Relaxed structures: TiV3C2P2

One point defect at a time was put into TiV3C2P2: P vacancy (next to 3 Ti and 3 V); V vacancy (site 2 of 3); N interstitial. The perfect cell has 32 atoms. Its lattice was held, and the atoms relaxed.

TiV3C2P2 (P3m1), relaxed in r2SCAN+D3(BJ):
{"group": "P3m1", "cell": {"a": 3.074, "c": 10.939}, "sites": [["C", "1c", "2/3", "1/3", 0.4052], ["C", "1c", "2/3", "1/3", 0.8951], ["P", "1a", 0, 0, 0.6499], ["P", "1b", "1/3", "2/3", 0.1608], ["Ti", "1a", 0, 0, 0.0001], ["V", "1a", 0, 0, 0.308], ["V", "1b", "1/3", "2/3", 0.501], ["V", "1b", "1/3", "2/3", 0.7968]]}

A neutral P vacancy (next to 3 Ti and 3 V) in TiV3C2P2 (P3m1), 32-atom cell, relaxed in r2SCAN:
{"group": "P3m1", "cell": {"a": 6.184, "c": 10.985}, "sites": [["C", "1c", "2/3", "1/3", 0.4049], ["C", "1c", "2/3", "1/3", 0.8977], ["C", "3d", 0.1657, 0.3313, 0.4019], ["C", "3d", 0.1671, 0.3343, 0.8968], ["P", "1b", "1/3", "2/3", 0.6485], ["P", "3d", 0.3319, 0.166, 0.6501], ["P", "3d", 0.502, 0.004, 0.1601], ["Ti", "1b", "1/3", "2/3", 0.0011], ["Ti", "3d", 0.3358, 0.1679, 0.9988], ["V", "1a", 0, 0, 0.4962], ["V", "1a", 0, 0, 0.7984], ["V", "1b", "1/3", "2/3", 0.3072], ["V", "3d", 0.0015, 0.5008, 0.5025], ["V", "3d", 0.3474, 0.1737, 0.3105], ["V", "3d", 0.5002, 0.0004, 0.797]]}

A neutral P vacancy (next to 3 Ti and 3 V) in TiV3C2P2 (P3m1), 32-atom cell, relaxed in PBEsol:
{"group": "P3m1", "cell": {"a": 6.116, "c": 10.967}, "sites": [["C", "1c", "2/3", "1/3", 0.4047], ["C", "1c", "2/3", "1/3", 0.8973], ["C", "3d", 0.1659, 0.3318, 0.4022], ["C", "3d", 0.1671, 0.3342, 0.8964], ["P", "1b", "1/3", "2/3", 0.6489], ["P", "3d", 0.3322, 0.1661, 0.65], ["P", "3d", 0.5025, 0.005, 0.1598], ["Ti", "1b", "1/3", "2/3", 0.0011], ["Ti", "3d", 0.3353, 0.1676, 0.9992], ["V", "1a", 0, 0, 0.4969], ["V", "1a", 0, 0, 0.7986], ["V", "1b", "1/3", "2/3", 0.3072], ["V", "3d", 0.0013, 0.5006, 0.5022], ["V", "3d", 0.3455, 0.1727, 0.3102], ["V", "3d", 0.5002, 0.0004, 0.7974]]}

A neutral P vacancy (next to 3 Ti and 3 V) in TiV3C2P2 (P3m1), 32-atom cell, relaxed in r2SCAN+D3(BJ):
{"group": "P3m1", "cell": {"a": 6.148, "c": 10.939}, "sites": [["C", "1c", "2/3", "1/3", 0.4045], ["C", "1c", "2/3", "1/3", 0.898], ["C", "3d", 0.1657, 0.3314, 0.4019], ["C", "3d", 0.1671, 0.3343, 0.8969], ["P", "1b", "1/3", "2/3", 0.6486], ["P", "3d", 0.3319, 0.166, 0.6501], ["P", "3d", 0.5018, 0.0037, 0.16], ["Ti", "1b", "1/3", "2/3", 0.0013], ["Ti", "3d", 0.335, 0.1675, 0.9995], ["V", "1a", 0, 0, 0.4967], ["V", "1a", 0, 0, 0.7981], ["V", "1b", "1/3", "2/3", 0.3069], ["V", "3d", 0.001, 0.5005, 0.5025], ["V", "3d", 0.3463, 0.1732, 0.3099], ["V", "3d", 0.5003, 0.0007, 0.797]]}

A neutral V vacancy (site 2 of 3) in TiV3C2P2 (P3m1), 32-atom cell, relaxed in r2SCAN:
{"group": "P3m1", "cell": {"a": 6.184, "c": 10.985}, "sites": [["C", "1c", "2/3", "1/3", 0.4073], ["C", "1c", "2/3", "1/3", 0.8953], ["C", "3d", 0.1674, 0.3348, 0.8947], ["C", "3d", 0.1682, 0.3364, 0.4057], ["P", "1a", 0, 0, 0.163], ["P", "1b", "1/3", "2/3", 0.6493], ["P", "3d", 0.3252, 0.1626, 0.6496], ["P", "3d", 0.5024, 0.0047, 0.1616], ["Ti", "1b", "1/3", "2/3", 0.001], ["Ti", "3d", 0.3333, 0.1667, 0.0001], ["V", "1a", 0, 0, 0.7951], ["V", "1b", "1/3", "2/3", 0.3027], ["V", "3d", 0.0061, 0.503, 0.4986], ["V", "3d", 0.3225, 0.1613, 0.3118], ["V", "3d", 0.502, 0.004, 0.7957]]}

A neutral V vacancy (site 2 of 3) in TiV3C2P2 (P3m1), 32-atom cell, relaxed in PBEsol:
{"group": "P3m1", "cell": {"a": 6.116, "c": 10.967}, "sites": [["C", "1c", "2/3", "1/3", 0.407], ["C", "1c", "2/3", "1/3", 0.8945], ["C", "3d", 0.1667, 0.3333, 0.4071], ["C", "3d", 0.1676, 0.3352, 0.8941], ["P", "1a", 0, 0, 0.1626], ["P", "1b", "1/3", "2/3", 0.6494], ["P", "3d", 0.3226, 0.1613, 0.6482], ["P", "3d", 0.5024, 0.0047, 0.1617], ["Ti", "1b", "1/3", "2/3", 0.0009], ["Ti", "3d", 0.3332, 0.1666, 0.9998], ["V", "1a", 0, 0, 0.796], ["V", "1b", "1/3", "2/3", 0.3038], ["V", "3d", 0.0054, 0.5027, 0.4989], ["V", "3d", 0.3238, 0.1619, 0.3119], ["V", "3d", 0.5018, 0.0036, 0.7961]]}

A neutral V vacancy (site 2 of 3) in TiV3C2P2 (P3m1), 32-atom cell, relaxed in r2SCAN+D3(BJ):
{"group": "P3m1", "cell": {"a": 6.148, "c": 10.939}, "sites": [["C", "1c", "2/3", "1/3", 0.4075], ["C", "1c", "2/3", "1/3", 0.8951], ["C", "3d", 0.1675, 0.335, 0.8945], ["C", "3d", 0.1677, 0.3354, 0.4063], ["P", "1a", 0, 0, 0.1629], ["P", "1b", "1/3", "2/3", 0.6494], ["P", "3d", 0.3239, 0.162, 0.649], ["P", "3d", 0.5024, 0.0048, 0.1615], ["Ti", "1b", "1/3", "2/3", 0.0011], ["Ti", "3d", 0.3334, 0.1667, 0.0003], ["V", "1a", 0, 0, 0.7951], ["V", "1b", "1/3", "2/3", 0.3029], ["V", "3d", 0.0056, 0.5028, 0.4993], ["V", "3d", 0.3232, 0.1616, 0.3116], ["V", "3d", 0.5021, 0.0042, 0.7953]]}

A neutral N interstitial in TiV3C2P2 (P3m1), 32-atom cell, relaxed in r2SCAN:
{"group": "P3m1", "cell": {"a": 6.184, "c": 10.985}, "sites": [["C", "1c", "2/3", "1/3", 0.4068], ["C", "1c", "2/3", "1/3", 0.8923], ["C", "3d", 0.1655, 0.3311, 0.8895], ["C", "3d", 0.166, 0.3321, 0.4109], ["N", "1b", "1/3", "2/3", 0.1598], ["P", "1a", 0, 0, 0.1608], ["P", "1b", "1/3", "2/3", 0.6508], ["P", "3d", 0.332, 0.166, 0.6498], ["P", "3d", 0.5046, 0.0092, 0.1588], ["Ti", "1b", "1/3", "2/3", 0.9802], ["Ti", "3d", 0.333, 0.1665, 0.9969], ["V", "1a", 0, 0, 0.5012], ["V", "1a", 0, 0, 0.7961], ["V", "1b", "1/3", "2/3", 0.3338], ["V", "3d", 0.3328, 0.1664, 0.3109], ["V", "3d", 0.5029, 0.0059, 0.7936], ["V", "3d", 0.5041, 0.0083, 0.5053]]}

A neutral N interstitial in TiV3C2P2 (P3m1), 32-atom cell, relaxed in PBEsol:
{"group": "P3m1", "cell": {"a": 6.116, "c": 10.967}, "sites": [["C", "1c", "2/3", "1/3", 0.4067], ["C", "1c", "2/3", "1/3", 0.8922], ["C", "3d", 0.1657, 0.3313, 0.8892], ["C", "3d", 0.1661, 0.3321, 0.411], ["N", "1b", "1/3", "2/3", 0.1595], ["P", "1a", 0, 0, 0.1604], ["P", "1b", "1/3", "2/3", 0.6507], ["P", "3d", 0.3315, 0.1658, 0.6499], ["P", "3d", 0.5055, 0.011, 0.1587], ["Ti", "1b", "1/3", "2/3", 0.9812], ["Ti", "3d", 0.3327, 0.1664, 0.9967], ["V", "1a", 0, 0, 0.5018], ["V", "1a", 0, 0, 0.7964], ["V", "1b", "1/3", "2/3", 0.3322], ["V", "3d", 0.3324, 0.1662, 0.3112], ["V", "3d", 0.5028, 0.0055, 0.794], ["V", "3d", 0.5038, 0.0076, 0.5052]]}

A neutral N interstitial in TiV3C2P2 (P3m1), 32-atom cell, relaxed in r2SCAN+D3(BJ):
{"group": "P3m1", "cell": {"a": 6.148, "c": 10.939}, "sites": [["C", "1c", "2/3", "1/3", 0.4067], ["C", "1c", "2/3", "1/3", 0.8924], ["C", "3d", 0.1655, 0.3311, 0.8895], ["C", "3d", 0.166, 0.332, 0.4109], ["N", "1b", "1/3", "2/3", 0.1598], ["P", "1a", 0, 0, 0.1604], ["P", "1b", "1/3", "2/3", 0.6507], ["P", "3d", 0.3318, 0.1659, 0.6499], ["P", "3d", 0.5047, 0.0095, 0.1587], ["Ti", "1b", "1/3", "2/3", 0.9804], ["Ti", "3d", 0.333, 0.1665, 0.9972], ["V", "1a", 0, 0, 0.5016], ["V", "1a", 0, 0, 0.796], ["V", "1b", "1/3", "2/3", 0.3335], ["V", "3d", 0.3325, 0.1663, 0.3106], ["V", "3d", 0.5029, 0.0058, 0.7934], ["V", "3d", 0.504, 0.0081, 0.5055]]}
